Relaxed structures: Pd4Te

Films of Pd4Te were cut with (010) or (100) faces. Each has the bulk's composition, and bare surfaces. The in-plane lattice was held at the bulk's, and all atoms relaxed.

Pd4Te (Fdd2), relaxed in PBEsol (VASP):
{"group": "Fdd2", "cell": {"a": 9.612, "b": 13.237, "c": 5.04}, "sites": [["Pd", "16b", 0.0472, 0.3006, 0.5004], ["Pd", "16b", 0.0506, 0.397, 0.9823], ["Te", "8a", 0, 0, 0.921]]}

The (010) surface of Pd4Te (Fdd2), 9.9 Å film, relaxed in PBEsol (VASP):
15
Lattice="5.4271 0.0081 0 -2.3467 4.46 0 0 0 22.3409" pbc="T T F"
Pd 1.4 2.463 6.745
Pd -0.047 0.133 7.338
Te 2.768 0.41 7.615
Pd -0.628 2.641 8.544
Pd 2.172 2.418 9.31
Pd 0.343 0.419 9.92
Pd 0.706 4.413 10.345
Te -1.296 2.462 11.17
Pd 1.39 1.926 11.996
Pd 2.541 4.423 12.42
Pd -0.143 4.047 13.031
Pd 3.606 2.021 13.797
Te 1.175 2.419 14.725
Pd 5.344 0.122 15.003
Pd 2.604 0.249 15.596

The (100) surface of Pd4Te (Fdd2), 9.6 Å film, relaxed in PBEsol (VASP):
20
Lattice="7.0823 0.0075 0 -1.7981 4.708 0 0 0 21.1747" pbc="T T F"
Te -0.98 2.608 6.578
Pd 3.912 4.172 6.684
Pd 3.701 1.375 7.11
Pd 1.142 0.517 7.204
Pd 1.439 3.256 7.47
Pd 6.045 1.224 8.759
Pd 3.769 3.181 9.168
Te 3.568 0.303 9.513
Pd -0.656 3.803 9.52
Pd 1.429 1.851 9.878
Pd 4.971 1.855 11.297
Te 0.027 0.299 11.662
Pd 2.885 3.807 11.654
Pd 0.228 3.177 12.007
Pd 2.504 1.221 12.416
Pd 4.98 3.259 13.704
Pd 4.683 0.521 13.97
Pd 0.16 1.371 14.065
Pd 0.371 4.168 14.49
Te 2.561 2.612 14.596
